Relaxed structures: Ti2CuAl

In Ti2CuAl, every Ti atom was replaced by Ru or Hf. Each began in the structure of Ti2CuAl, and the atoms and the lattice relaxed within its symmetry.

Ti2CuAl (I4/mmm), relaxed in r2SCAN:
{"group": "I4/mmm", "cell": {"a": 3.906, "c": 7.861}, "sites": [["Al", "2a", 0, 0, 0], ["Cu", "2b", 0, 0, 0.5], ["Ti", "4d", 0, 0.5, 0.25]]}

Hf2CuAl (Fm-3m), relaxed in PBEsol:
{"group": "Fm-3m", "cell": {"a": 6.522}, "sites": [["Al", "4a", 0, 0, 0], ["Cu", "4b", 0, 0, 0.5], ["Hf", "8c", 0.25, 0.25, 0.25]]}

Hf2CuAl (I4/mmm), held on the lattice of Ti2CuAl, relaxed in r2SCAN:
{"group": "I4/mmm", "cell": {"a": 3.906, "c": 7.861}, "sites": [["Al", "2a", 0, 0, 0], ["Cu", "2b", 0, 0, 0.5], ["Hf", "4d", 0, 0.5, 0.25]]}

Hf2CuAl (I4/mmm), held on the lattice of Ti2CuAl, relaxed in PBEsol:
{"group": "I4/mmm", "cell": {"a": 3.86, "c": 7.88}, "sites": [["Al", "2a", 0, 0, 0], ["Cu", "2b", 0, 0, 0.5], ["Hf", "4d", 0, 0.5, 0.25]]}
